Relaxed structures from a DFT study of interstitial Pd in C (Fd-3m)

They can include metastable forms and reference structures, such as a clean host or a free molecule. Learned potentials proposed many of the starting structures, and made any amorphous part.

A periodic cell (C128Pd, charge +2, net moment 2 μB), relaxed in HSE06:
129
Lattice="7.1195 -7.1195 0 7.1195 0 7.1195 0 -7.1195 7.1195" pbc="T T T"
C 6.685 -5.779 1.328
C 3.132 -2.215 1.342
C 1.358 -0.45 1.331
C 4.907 -3.951 1.389
C 7.587 -8.458 2.221
C 5.813 -6.672 2.216
C 4.023 -4.89 2.239
C 2.241 -3.119 2.231
C 6.705 -7.562 3.106
C 4.923 -5.789 3.11
C 8.487 -5.793 3.108
C 3.131 -4.013 3.122
C 6.707 -4.024 3.104
C 4.922 -2.268 3.087
C 1.359 -2.223 3.115
C 3.145 -0.45 3.115
C 7.578 -10.214 4.01
C 9.372 -8.457 4.004
C 5.812 -8.444 3.995
C 4.038 -6.68 3.995
C 7.595 -6.678 3.997
C 2.256 -4.911 4.015
C 5.815 -4.909 3.997
C 4.029 -3.137 4
C 4.926 -0.62 4.795
C 6.7 -9.325 4.894
C 4.925 -7.563 4.889
C 8.489 -7.562 4.889
C 3.148 -5.797 4.891
C 6.707 -5.794 4.888
C 10.269 -5.779 4.909
C 1.382 -3.966 4.914
C 4.925 -4.027 4.886
C 8.492 -4.024 4.888
C 6.726 -2.293 4.868
C 3.143 -2.24 4.886
C 5.804 -10.198 5.787
C 9.397 -10.214 5.793
C 11.15 -8.505 5.77
C 4.031 -8.448 5.779
C 7.597 -8.444 5.78
C 2.259 -6.684 5.77
C 5.814 -6.678 5.778
C 9.378 -6.672 5.778
C 4.035 -4.908 5.78
C 7.596 -4.909 5.777
C 5.82 -3.15 5.773
C 7.728 -11.819 5.999
C 10.29 -7.549 6.649
C 6.697 -11.047 6.736
C 4.914 -9.325 6.679
C 8.499 -9.324 6.67
C 3.141 -7.568 6.672
C 6.706 -7.563 6.669
C 1.379 -5.784 6.701
C 4.925 -5.795 6.669
C 8.485 -5.788 6.671
C 3.153 -4.015 6.671
C 6.708 -4.026 6.669
C 10.209 -3.952 6.686
C 4.93 -2.262 6.665
C 8.506 -2.267 6.672
C 6.787 -0.623 6.675
C 11.882 -5.521 6.835
C 7.576 -13.81 7.546
C 9.399 -8.447 7.544
C 9.393 -12.018 7.582
C 4.015 -10.205 7.578
C 7.612 -10.192 7.587
C 11.158 -10.25 7.554
C 2.248 -8.459 7.561
C 12.945 -8.508 7.565
C 5.812 -8.448 7.561
C 4.032 -6.68 7.56
C 7.598 -6.68 7.554
C 11.141 -6.638 7.572
C 5.813 -4.908 7.556
C 9.355 -4.89 7.569
C 7.592 -3.136 7.564
C 5.787 -11.9 7.662
C 6.701 -9.347 8.445
C 10.277 -9.348 8.437
C 8.502 -7.575 8.424
C 12.064 -7.551 8.425
C 6.704 -5.796 8.445
C 4.923 -4.014 8.441
C 8.491 -11.126 8.454
C 4.922 -7.567 8.451
C 3.144 -5.794 8.45
C 10.257 -5.779 8.458
C 8.473 -4.013 8.462
C 6.704 -2.241 8.453
C 9.371 -13.801 9.34
C 7.596 -12.025 9.335
C 11.132 -12.017 9.319
C 9.384 -10.247 9.33
C 12.923 -10.215 9.315
C 4.031 -8.459 9.344
C 7.616 -8.505 9.289
C 11.168 -8.448 9.315
C 5.821 -6.683 9.332
C 9.405 -6.692 9.307
C 7.576 -4.909 9.336
C 5.811 -10.234 9.35
C 10.261 -11.126 10.223
C 8.502 -9.378 10.213
C 12.044 -9.326 10.215
C 6.716 -7.655 10.165
C 10.288 -7.576 10.214
C 4.894 -5.783 10.213
C 8.518 -5.818 10.193
C 6.673 -3.963 10.208
C 7.825 -6.992 10.886
C 12.72 -11.824 10.986
C 11.168 -13.809 11.132
C 9.379 -12.025 11.116
C 7.608 -10.276 11.104
C 11.127 -10.195 11.104
C 5.823 -8.565 11.052
C 9.424 -8.507 11.099
Pd 6.901 -5.73 11.826
C 11.978 -11.049 12.013
C 10.27 -9.348 12.009
C 8.547 -7.657 11.995
C 5.913 -7.208 12.796
C 11.055 -11.902 12.922
C 9.363 -10.234 12.901
C 7.658 -8.564 12.889
C 12.759 -13.112 13.092

A periodic cell (C128Pd, charge -2, net moment 2 μB), relaxed in HSE06:
129
Lattice="7.1195 -7.1195 0 7.1195 0 7.1195 0 -7.1195 7.1195" pbc="T T T"
C 4.861 -3.933 1.24
C 6.662 -5.769 1.335
C 3.1 -2.179 1.29
C 1.331 -0.424 1.314
C 3.854 -4.719 2.03
C 7.586 -8.489 2.188
C 5.851 -6.777 2.227
C 2.158 -3.058 2.168
C 6.739 -7.693 3.036
C 2.999 -3.889 2.998
C 4.862 -2.124 3.038
C 8.41 -5.766 3.108
C 1.329 -2.209 3.084
C 3.1 -0.409 3.09
C 5.28 -6.269 3.463
Pd 4.982 -4.476 3.563
C 3.862 -2.917 3.822
C 7.543 -6.78 3.933
C 7.573 -10.238 3.984
C 5.78 -8.537 3.987
C 9.327 -8.424 3.99
C 4.029 -6.793 4.045
C 2.234 -4.863 3.963
C 6.318 -6.24 4.562
C 6.68 -9.375 4.877
C 4.816 -7.729 4.942
C 8.438 -7.559 4.867
C 3.163 -5.77 4.872
C 10.215 -5.763 4.873
C 1.352 -4.001 4.871
C 8.477 -3.923 4.881
C 3.112 -2.187 4.851
C 6.669 -2.191 4.881
C 4.889 -0.419 4.874
C 6.449 -4.965 5.063
C 5.267 -4.227 5.352
C 9.371 -10.228 5.75
C 7.569 -12 5.763
C 5.779 -10.242 5.768
C 3.961 -8.515 5.79
C 7.569 -8.466 5.76
C 11.119 -8.428 5.763
C 5.701 -6.858 5.772
C 2.233 -6.649 5.76
C 9.313 -6.644 5.754
C 7.59 -4.688 5.846
C 4.055 -4.93 5.865
C 5.843 -3.032 5.901
C 4.882 -9.342 6.648
C 8.472 -9.343 6.641
C 6.669 -7.585 6.644
C 8.417 -5.737 6.63
C 10.222 -3.977 6.639
C 6.675 -11.12 6.656
C 3.11 -7.554 6.655
C 10.227 -7.537 6.652
C 4.894 -5.851 6.704
C 1.342 -5.765 6.653
C 12.007 -5.766 6.656
C 3.143 -3.998 6.661
C 4.894 -2.179 6.683
C 8.459 -2.181 6.661
C 6.672 -0.415 6.659
C 6.752 -3.874 6.795
C 7.558 -13.765 7.549
C 5.765 -11.996 7.548
C 9.355 -11.992 7.538
C 3.995 -10.189 7.504
C 7.573 -10.216 7.527
C 2.219 -8.412 7.536
C 5.785 -8.435 7.527
C 9.346 -8.436 7.538
C 7.55 -6.648 7.523
C 9.317 -4.875 7.519
C 11.129 -10.216 7.553
C 12.899 -8.422 7.561
C 4.001 -6.679 7.566
C 11.119 -6.648 7.551
C 5.811 -4.885 7.578
C 7.591 -3.048 7.609
C 8.47 -11.111 8.415
C 6.686 -9.283 8.385
C 10.237 -9.331 8.435
C 4.891 -7.538 8.424
C 8.462 -7.531 8.422
C 3.107 -5.771 8.44
C 6.682 -5.77 8.446
C 10.221 -5.739 8.409
C 4.897 -4.001 8.441
C 8.447 -3.967 8.433
C 6.683 -2.204 8.45
C 12.017 -7.552 8.452
C 5.812 -10.129 9.241
C 9.322 -13.762 9.333
C 7.562 -11.971 9.312
C 11.114 -12.003 9.329
C 9.343 -10.214 9.321
C 12.904 -10.237 9.325
C 11.125 -8.452 9.326
C 3.996 -8.385 9.288
C 7.57 -8.412 9.307
C 5.782 -6.656 9.325
C 9.36 -6.644 9.318
C 7.572 -4.88 9.326
C 6.797 -10.953 10.072
C 10.217 -11.119 10.215
C 12.008 -9.371 10.211
C 8.468 -9.293 10.208
C 10.249 -7.558 10.215
C 6.675 -7.539 10.213
C 4.889 -5.77 10.217
C 8.467 -5.765 10.214
C 6.68 -4.002 10.216
C 11.109 -13.77 11.105
C 9.312 -11.994 11.118
C 12.901 -12.004 11.104
C 7.579 -10.171 11.079
C 11.108 -10.24 11.104
C 5.768 -8.425 11.098
C 9.349 -8.428 11.096
C 7.568 -6.652 11.1
C 12.006 -11.124 11.994
C 10.218 -9.345 11.996
C 8.462 -7.536 11.991
C 6.677 -5.769 11.994
C 12.897 -13.771 12.885
C 11.108 -12.001 12.883
C 9.346 -10.195 12.875
C 7.564 -8.418 12.881

A periodic cell (C128Pd, charge +1, net moment 1 μB), relaxed in HSE06:
129
Lattice="7.1195 -7.1195 0 7.1195 0 7.1195 0 -7.1195 7.1195" pbc="T T T"
C 6.684 -5.779 1.323
C 3.135 -2.211 1.339
C 1.359 -0.448 1.327
C 4.912 -3.947 1.386
C 7.589 -8.457 2.218
C 5.813 -6.672 2.213
C 4.025 -4.886 2.236
C 2.246 -3.115 2.228
C 6.707 -7.561 3.104
C 4.925 -5.787 3.108
C 8.488 -5.791 3.106
C 3.135 -4.011 3.119
C 6.709 -4.023 3.101
C 4.926 -2.264 3.087
C 1.362 -2.22 3.112
C 3.147 -0.447 3.116
C 7.585 -10.214 4.005
C 9.373 -8.457 4.002
C 5.814 -8.444 3.994
C 4.039 -6.678 3.993
C 7.597 -6.677 3.996
C 2.256 -4.904 4.009
C 5.816 -4.907 3.995
C 4.03 -3.134 3.998
C 4.905 -0.644 4.809
C 6.703 -9.326 4.89
C 4.927 -7.561 4.886
C 8.49 -7.561 4.888
C 3.148 -5.793 4.887
C 6.708 -5.791 4.885
C 10.272 -5.779 4.91
C 1.386 -3.965 4.91
C 4.925 -4.024 4.885
C 8.493 -4.023 4.886
C 6.727 -2.29 4.868
C 3.137 -2.245 4.888
C 5.807 -10.2 5.784
C 9.394 -10.217 5.782
C 11.135 -8.517 5.767
C 4.033 -8.447 5.776
C 7.598 -8.444 5.778
C 2.259 -6.681 5.768
C 5.816 -6.676 5.777
C 9.379 -6.672 5.779
C 4.035 -4.907 5.778
C 7.598 -4.907 5.777
C 5.82 -3.149 5.773
C 7.729 -11.822 5.961
C 6.701 -11.053 6.723
C 4.918 -9.324 6.676
C 8.499 -9.327 6.668
C 3.144 -7.565 6.669
C 6.708 -7.561 6.668
C 10.285 -7.552 6.652
C 1.379 -5.781 6.691
C 4.926 -5.792 6.668
C 8.487 -5.787 6.67
C 3.151 -4.014 6.669
C 6.709 -4.024 6.668
C 10.21 -3.948 6.68
C 4.926 -2.267 6.669
C 8.509 -2.264 6.668
C 6.787 -0.647 6.686
C 11.855 -5.519 6.854
C 7.575 -13.813 7.539
C 9.394 -8.447 7.546
C 9.391 -12.021 7.576
C 11.157 -10.254 7.556
C 4.017 -10.202 7.575
C 7.607 -10.196 7.581
C 2.25 -8.457 7.558
C 12.949 -8.519 7.576
C 5.815 -8.447 7.559
C 4.034 -6.678 7.558
C 7.598 -6.677 7.554
C 11.129 -6.634 7.582
C 5.815 -4.907 7.557
C 9.357 -4.886 7.566
C 7.595 -3.134 7.562
C 5.784 -11.9 7.655
C 8.491 -11.126 8.45
C 6.706 -9.344 8.444
C 10.276 -9.348 8.437
C 8.501 -7.57 8.427
C 12.062 -7.553 8.427
C 3.145 -5.792 8.448
C 6.707 -5.793 8.447
C 4.926 -4.014 8.443
C 4.924 -7.565 8.45
C 10.254 -5.778 8.46
C 8.476 -4.01 8.459
C 6.704 -2.245 8.456
C 9.373 -13.8 9.338
C 7.596 -12.024 9.33
C 11.136 -12.021 9.321
C 5.813 -10.23 9.348
C 9.383 -10.245 9.33
C 12.932 -10.217 9.317
C 4.034 -8.456 9.343
C 7.612 -8.496 9.294
C 11.168 -8.448 9.317
C 5.822 -6.68 9.333
C 9.406 -6.678 9.306
C 7.583 -4.903 9.336
C 10.265 -11.126 10.223
C 8.501 -9.373 10.214
C 12.047 -9.328 10.214
C 6.719 -7.64 10.173
C 10.287 -7.572 10.212
C 4.903 -5.779 10.214
C 8.524 -5.812 10.189
C 6.68 -3.963 10.205
C 7.838 -6.954 10.878
C 12.754 -11.82 10.98
C 11.173 -13.811 11.136
C 9.381 -12.025 11.115
C 7.608 -10.273 11.103
C 11.132 -10.198 11.108
C 5.821 -8.558 11.057
C 9.421 -8.498 11.103
Pd 6.836 -5.781 11.878
C 11.991 -11.053 12.008
C 10.272 -9.346 12.005
C 8.544 -7.643 11.991
C 5.869 -7.259 12.844
C 11.059 -11.903 12.924
C 9.365 -10.231 12.899
C 7.658 -8.56 12.891
C 12.717 -13.178 13.153

A periodic cell (C128Pd, charge +3, net moment 1 μB), relaxed in DD-RSH-CAM:
129
Lattice="7.1195 -7.1195 0 7.1195 0 7.1195 0 -7.1195 7.1195" pbc="T T T"
C 6.703 -5.781 1.331
C 1.296 -0.404 1.347
C 4.219 -4.237 1.59
C 2.902 -2.041 1.553
C 7.526 -8.428 2.222
C 5.751 -6.65 2.208
C 2.138 -3.092 2.276
C 3.754 -5.099 2.42
C 6.651 -7.532 3.1
C 8.446 -5.765 3.106
C 6.704 -3.987 3.123
C 1.275 -2.191 3.14
C 4.889 -2.214 3.108
C 3.088 -0.402 3.136
C 4.85 -5.815 3.152
C 2.996 -3.985 3.207
C 7.546 -10.219 3.995
C 5.773 -8.428 3.98
C 9.323 -8.432 4.007
C 3.983 -6.683 4.022
C 7.546 -6.65 3.991
C 2.161 -4.898 4.047
C 5.751 -4.868 3.987
C 3.983 -3.11 4.007
C 6.7 -9.311 4.845
C 4.891 -7.524 4.864
C 8.443 -7.542 4.883
C 3.095 -5.779 4.908
C 6.651 -5.76 4.872
C 10.207 -5.795 4.864
C 1.317 -3.987 4.898
C 4.875 -3.99 4.891
C 8.416 -4.005 4.865
C 3.104 -2.204 4.89
C 6.659 -2.214 4.893
C 4.882 -0.431 4.893
C 5.839 -10.204 5.721
C 4.013 -8.404 5.743
C 7.58 -12.002 5.758
C 9.34 -10.217 5.776
C 7.572 -8.426 5.766
C 11.111 -8.438 5.779
C 2.21 -6.669 5.789
C 9.323 -6.667 5.774
C 5.772 -6.639 5.767
C 3.988 -4.881 5.782
C 7.527 -4.881 5.768
C 5.763 -3.099 5.778
C 5.151 -9.1 6.438
C 10.025 -4.211 6.505
C 6.747 -11.094 6.607
C 6.7 -7.505 6.649
C 8.47 -9.317 6.657
C 10.223 -7.551 6.665
C 3.114 -7.542 6.679
C 1.335 -5.771 6.67
C 4.882 -5.763 6.666
C 8.395 -5.799 6.65
C 12.005 -5.766 6.678
C 3.108 -3.988 6.668
C 6.647 -3.99 6.667
C 4.879 -2.209 6.668
C 8.418 -2.222 6.682
C 6.659 -0.433 6.675
Pd 3.924 -10.082 7.429
C 5.922 -12.014 7.471
C 7.601 -10.2 7.541
C 5.839 -8.38 7.546
C 7.558 -13.783 7.555
C 9.341 -11.998 7.556
C 11.111 -10.218 7.558
C 2.176 -8.419 7.575
C 9.339 -8.436 7.558
C 12.882 -8.439 7.559
C 3.994 -6.652 7.559
C 7.546 -6.655 7.561
C 11.1 -6.669 7.572
C 5.763 -4.878 7.559
C 9.259 -4.936 7.556
C 7.528 -3.103 7.563
C 8.465 -11.103 8.443
C 5.4 -11.026 8.377
C 6.75 -9.265 8.436
C 10.227 -9.329 8.447
C 8.434 -7.56 8.449
C 11.994 -7.552 8.45
C 4.886 -7.534 8.438
C 3.107 -5.764 8.448
C 6.652 -5.769 8.447
C 4.879 -3.988 8.447
C 10.11 -5.874 8.451
C 8.405 -3.992 8.452
C 6.647 -2.207 8.45
C 9.33 -13.766 9.341
C 7.576 -11.995 9.337
C 11.112 -11.997 9.337
C 9.341 -10.216 9.338
C 12.883 -10.219 9.338
C 7.58 -8.417 9.342
C 11.106 -8.444 9.341
C 5.769 -6.658 9.342
C 7.53 -4.886 9.346
C 5.928 -10.124 9.357
C 3.993 -8.414 9.367
C 9.275 -6.712 9.356
C 10.226 -11.109 10.224
C 8.454 -9.33 10.231
C 12.001 -9.327 10.223
C 6.661 -7.55 10.23
C 10.213 -7.57 10.239
C 4.882 -5.767 10.227
C 8.411 -5.785 10.243
C 6.652 -3.988 10.229
C 11.119 -13.778 11.12
C 9.33 -12 11.108
C 12.888 -12.001 11.118
C 7.558 -10.215 11.124
C 11.113 -10.219 11.112
C 9.329 -8.45 11.129
C 5.771 -8.44 11.124
C 7.536 -6.669 11.13
C 12.005 -11.098 11.995
C 10.233 -9.339 12.002
C 8.44 -7.559 12.019
C 6.66 -5.77 12.011
C 12.89 -13.782 12.903
C 11.113 -12.025 12.877
C 9.295 -10.237 12.879
C 7.544 -8.443 12.904

A periodic cell (C128Pd, charge +2), relaxed in DD-RSH-CAM:
129
Lattice="7.1195 -7.1195 0 7.1195 0 7.1195 0 -7.1195 7.1195" pbc="T T T"
C 6.694 -5.781 1.333
C 3.138 -2.217 1.343
C 1.36 -0.451 1.331
C 4.919 -3.956 1.383
C 7.589 -8.457 2.222
C 5.817 -6.674 2.22
C 4.032 -4.892 2.24
C 2.247 -3.119 2.233
C 6.708 -7.562 3.11
C 4.929 -5.79 3.114
C 8.488 -5.792 3.109
C 3.14 -4.014 3.121
C 6.711 -4.024 3.107
C 4.929 -2.268 3.087
C 1.363 -2.223 3.115
C 3.144 -0.451 3.111
C 7.578 -10.214 4.005
C 9.373 -8.457 4.003
C 5.813 -8.443 3.996
C 4.042 -6.681 3.998
C 7.598 -6.678 3.999
C 2.265 -4.913 4.013
C 5.819 -4.909 4
C 4.035 -3.137 4
C 4.931 -0.615 4.786
C 6.702 -9.325 4.893
C 4.929 -7.563 4.892
C 8.491 -7.562 4.89
C 3.154 -5.798 4.894
C 6.71 -5.794 4.891
C 10.265 -5.779 4.902
C 1.377 -3.985 4.898
C 4.929 -4.026 4.889
C 8.492 -4.024 4.89
C 6.728 -2.288 4.873
C 3.144 -2.242 4.883
C 5.801 -10.197 5.78
C 9.392 -10.223 5.785
C 11.152 -8.503 5.768
C 4.036 -8.449 5.782
C 7.599 -8.445 5.78
C 2.271 -6.693 5.775
C 5.818 -6.678 5.781
C 9.381 -6.672 5.78
C 4.038 -4.909 5.78
C 7.598 -4.908 5.781
C 5.821 -3.148 5.776
C 7.716 -11.874 5.943
C 6.703 -11.072 6.703
C 4.921 -9.325 6.682
C 8.499 -9.331 6.665
C 3.151 -7.57 6.678
C 6.71 -7.563 6.671
C 10.293 -7.55 6.651
C 1.374 -5.796 6.681
C 4.929 -5.794 6.672
C 8.487 -5.789 6.674
C 3.149 -4.017 6.666
C 6.71 -4.025 6.673
C 10.216 -3.962 6.694
C 4.93 -2.26 6.666
C 8.505 -2.266 6.68
C 6.767 -0.613 6.7
C 11.911 -5.543 6.871
C 7.577 -13.81 7.549
C 9.398 -8.45 7.545
C 9.385 -12.022 7.57
C 4.022 -10.209 7.578
C 7.612 -10.205 7.573
C 11.154 -10.249 7.551
C 2.252 -8.461 7.564
C 12.943 -8.51 7.576
C 5.818 -8.447 7.564
C 4.037 -6.679 7.563
C 7.6 -6.68 7.559
C 11.144 -6.647 7.587
C 5.814 -4.905 7.559
C 9.357 -4.894 7.575
C 7.592 -3.138 7.57
C 5.809 -11.907 7.657
C 8.49 -11.13 8.447
C 6.708 -9.35 8.443
C 10.276 -9.348 8.437
C 8.504 -7.575 8.43
C 12.064 -7.558 8.438
C 3.138 -5.793 8.443
C 4.92 -4.008 8.436
C 4.928 -7.567 8.457
C 6.707 -5.794 8.45
C 10.259 -5.783 8.465
C 8.476 -4.014 8.47
C 6.703 -2.239 8.455
C 9.37 -13.8 9.338
C 7.599 -12.024 9.337
C 11.122 -12.011 9.309
C 5.816 -10.236 9.349
C 9.379 -10.245 9.326
C 12.921 -10.206 9.31
C 4.036 -8.46 9.344
C 7.621 -8.498 9.298
C 11.164 -8.448 9.321
C 5.825 -6.674 9.339
C 9.404 -6.692 9.315
C 7.573 -4.908 9.348
C 10.255 -11.119 10.22
C 8.504 -9.376 10.218
C 12.039 -9.32 10.216
C 6.731 -7.647 10.188
C 10.288 -7.577 10.221
C 4.877 -5.764 10.201
C 8.531 -5.82 10.212
C 6.665 -3.945 10.204
C 12.682 -11.763 10.972
C 7.855 -6.971 10.96
C 11.161 -13.803 11.119
C 9.376 -12.021 11.114
C 7.61 -10.273 11.109
C 11.111 -10.178 11.109
C 5.831 -8.561 11.051
C 9.428 -8.511 11.113
Pd 6.784 -5.757 11.743
C 11.955 -11.016 12
C 10.268 -9.344 12.011
C 8.573 -7.668 12.004
C 5.92 -7.203 12.81
C 11.061 -11.901 12.901
C 9.366 -10.236 12.904
C 7.653 -8.554 12.899
C 12.654 -13.111 13.015

A periodic cell (C128Pd, charge +1, net moment 1 μB), relaxed in DD-RSH-CAM:
129
Lattice="7.1195 -7.1195 0 7.1195 0 7.1195 0 -7.1195 7.1195" pbc="T T T"
C 6.683 -5.78 1.321
C 3.135 -2.214 1.346
C 1.36 -0.448 1.328
C 4.91 -3.952 1.386
C 7.588 -8.454 2.218
C 5.814 -6.672 2.212
C 4.024 -4.89 2.237
C 2.243 -3.118 2.234
C 6.705 -7.559 3.105
C 4.924 -5.79 3.109
C 8.487 -5.791 3.107
C 3.132 -4.016 3.123
C 6.707 -4.026 3.103
C 4.925 -2.271 3.091
C 1.361 -2.217 3.115
C 3.151 -0.445 3.121
C 7.579 -10.206 4.006
C 9.374 -8.454 4.005
C 5.811 -8.44 3.994
C 4.038 -6.68 3.995
C 7.596 -6.677 3.997
C 2.253 -4.912 4.016
C 5.815 -4.91 3.997
C 4.029 -3.139 4.001
C 4.934 -0.625 4.812
C 6.699 -9.32 4.894
C 4.925 -7.561 4.89
C 8.49 -7.56 4.89
C 3.147 -5.799 4.892
C 6.708 -5.794 4.889
C 10.271 -5.776 4.913
C 1.373 -3.971 4.907
C 4.925 -4.029 4.888
C 8.493 -4.026 4.889
C 6.73 -2.298 4.872
C 3.14 -2.243 4.888
C 5.798 -10.189 5.787
C 9.387 -10.221 5.784
C 11.15 -8.509 5.766
C 4.031 -8.447 5.782
C 7.597 -8.441 5.781
C 2.258 -6.693 5.77
C 5.814 -6.677 5.78
C 9.38 -6.672 5.78
C 4.034 -4.91 5.78
C 7.597 -4.91 5.78
C 5.821 -3.153 5.775
C 7.687 -11.851 5.948
C 10.292 -7.552 6.648
C 6.696 -11.051 6.721
C 4.916 -9.319 6.683
C 8.497 -9.327 6.668
C 3.144 -7.566 6.676
C 6.707 -7.561 6.673
C 1.364 -5.789 6.681
C 4.925 -5.794 6.673
C 8.486 -5.789 6.674
C 3.147 -4.017 6.667
C 6.709 -4.028 6.673
C 10.209 -3.953 6.688
C 4.931 -2.263 6.665
C 8.51 -2.273 6.676
C 6.792 -0.631 6.673
C 11.889 -5.521 6.818
C 7.576 -13.814 7.537
C 9.397 -8.448 7.544
C 9.381 -12.023 7.569
C 11.155 -10.251 7.552
C 4.015 -10.204 7.58
C 7.603 -10.199 7.577
C 2.25 -8.461 7.564
C 12.952 -8.508 7.561
C 5.814 -8.446 7.566
C 4.033 -6.679 7.565
C 7.598 -6.679 7.559
C 11.147 -6.636 7.563
C 5.813 -4.908 7.562
C 9.356 -4.89 7.573
C 7.593 -3.139 7.569
C 5.781 -11.901 7.652
C 8.487 -11.129 8.446
C 6.706 -9.351 8.443
C 10.276 -9.348 8.436
C 8.501 -7.577 8.429
C 12.067 -7.551 8.419
C 3.14 -5.79 8.447
C 4.922 -4.01 8.441
C 4.926 -7.564 8.461
C 6.705 -5.795 8.455
C 10.26 -5.783 8.456
C 8.472 -4.016 8.47
C 6.702 -2.237 8.45
C 9.373 -13.799 9.341
C 7.594 -12.026 9.33
C 11.131 -12.016 9.321
C 5.81 -10.236 9.35
C 9.38 -10.248 9.327
C 12.925 -10.204 9.31
C 4.035 -8.458 9.349
C 7.611 -8.507 9.292
C 11.167 -8.445 9.312
C 5.827 -6.679 9.347
C 9.402 -6.689 9.312
C 7.571 -4.907 9.35
C 10.259 -11.122 10.224
C 8.503 -9.382 10.214
C 12.041 -9.319 10.213
C 6.731 -7.668 10.176
C 10.289 -7.578 10.215
C 4.894 -5.764 10.224
C 8.524 -5.827 10.209
C 6.664 -3.938 10.208
C 7.839 -7.005 10.937
C 12.712 -11.765 11.001
C 11.177 -13.803 11.14
C 9.38 -12.025 11.117
C 7.609 -10.279 11.105
C 11.118 -10.183 11.112
C 5.824 -8.568 11.057
C 9.431 -8.515 11.11
Pd 6.841 -5.755 11.75
C 11.963 -11.019 12.008
C 10.271 -9.348 12.008
C 8.57 -7.681 11.996
C 5.95 -7.21 12.79
C 11.056 -11.896 12.925
C 9.366 -10.237 12.905
C 7.668 -8.574 12.896
C 12.776 -13.107 13.078

A periodic cell (C128Pd), relaxed in DD-RSH-CAM:
129
Lattice="7.1195 -7.1195 0 7.1195 0 7.1195 0 -7.1195 7.1195" pbc="T T T"
C 4.866 -3.941 1.244
C 6.669 -5.774 1.334
C 3.101 -2.186 1.299
C 1.334 -0.429 1.316
C 3.856 -4.723 2.065
C 7.586 -8.494 2.188
C 5.852 -6.791 2.218
C 2.162 -3.062 2.175
C 6.74 -7.696 3.037
C 3.005 -3.896 3.013
C 8.425 -5.773 3.108
C 1.327 -2.215 3.086
C 4.876 -2.142 3.065
C 3.104 -0.417 3.095
C 5.256 -6.277 3.44
Pd 5.132 -4.478 3.498
C 7.539 -6.776 3.932
C 3.876 -2.965 3.87
C 7.57 -10.241 3.985
C 5.779 -8.537 3.988
C 9.327 -8.431 3.987
C 4.017 -6.79 4.04
C 2.236 -4.867 3.965
C 6.301 -6.235 4.554
C 6.678 -9.377 4.879
C 4.818 -7.723 4.942
C 8.436 -7.564 4.868
C 3.163 -5.768 4.868
C 10.215 -5.764 4.874
C 1.349 -4.001 4.873
C 8.482 -3.911 4.873
C 3.106 -2.191 4.868
C 6.674 -2.18 4.881
C 4.888 -0.415 4.879
C 6.389 -4.921 4.974
C 5.197 -4.182 5.329
C 9.307 -6.643 5.748
C 7.57 -12.003 5.766
C 5.779 -10.245 5.771
C 9.361 -10.227 5.756
C 3.964 -8.516 5.792
C 7.564 -8.467 5.761
C 11.115 -8.421 5.766
C 5.701 -6.845 5.779
C 2.239 -6.649 5.761
C 7.553 -4.661 5.796
C 4.036 -4.923 5.859
C 5.827 -3.015 5.905
C 8.469 -9.339 6.644
C 6.666 -7.587 6.646
C 8.394 -5.738 6.607
C 10.221 -3.98 6.64
C 6.677 -11.121 6.658
C 4.883 -9.348 6.653
C 3.113 -7.556 6.659
C 10.22 -7.532 6.653
C 1.345 -5.766 6.654
C 4.894 -5.843 6.703
C 12.007 -5.768 6.657
C 3.132 -3.994 6.667
C 4.886 -2.167 6.689
C 8.459 -2.182 6.662
C 6.673 -0.414 6.661
C 6.735 -3.87 6.78
C 7.564 -13.77 7.549
C 5.768 -12.002 7.549
C 9.354 -11.996 7.542
C 3.992 -10.194 7.512
C 7.575 -10.216 7.528
C 2.221 -8.416 7.54
C 5.783 -8.44 7.533
C 9.343 -8.433 7.538
C 7.542 -6.646 7.518
C 9.306 -4.867 7.513
C 11.125 -10.213 7.555
C 12.898 -8.42 7.562
C 4.003 -6.681 7.57
C 11.118 -6.647 7.552
C 5.805 -4.882 7.574
C 7.585 -3.051 7.603
C 8.477 -11.106 8.414
C 6.697 -9.282 8.39
C 10.237 -9.328 8.434
C 12.014 -7.557 8.448
C 4.893 -7.547 8.434
C 8.46 -7.526 8.417
C 3.11 -5.773 8.443
C 6.678 -5.769 8.443
C 10.216 -5.748 8.415
C 4.895 -3.999 8.442
C 8.441 -3.969 8.433
C 6.68 -2.207 8.449
C 5.828 -10.128 9.244
C 9.329 -13.772 9.334
C 7.588 -11.99 9.307
C 11.116 -12.003 9.33
C 9.348 -10.21 9.319
C 12.902 -10.237 9.326
C 11.123 -8.453 9.326
C 3.995 -8.405 9.302
C 7.574 -8.405 9.306
C 5.781 -6.656 9.328
C 9.353 -6.644 9.319
C 7.568 -4.881 9.326
C 6.845 -10.969 10.087
C 10.221 -11.117 10.215
C 12.007 -9.371 10.212
C 8.477 -9.283 10.2
C 10.243 -7.559 10.211
C 6.677 -7.536 10.214
C 4.889 -5.77 10.218
C 8.465 -5.765 10.214
C 6.676 -4.003 10.217
C 11.11 -13.771 11.106
C 9.319 -11.994 11.116
C 12.9 -12.006 11.107
C 7.606 -10.152 11.086
C 11.11 -10.24 11.106
C 5.772 -8.419 11.106
C 9.351 -8.426 11.098
C 7.569 -6.651 11.103
C 12.007 -11.125 11.996
C 10.22 -9.345 11.997
C 8.465 -7.534 11.991
C 6.677 -5.768 11.996
C 12.898 -13.771 12.888
C 11.109 -12.002 12.884
C 9.347 -10.193 12.879
C 7.567 -8.414 12.886
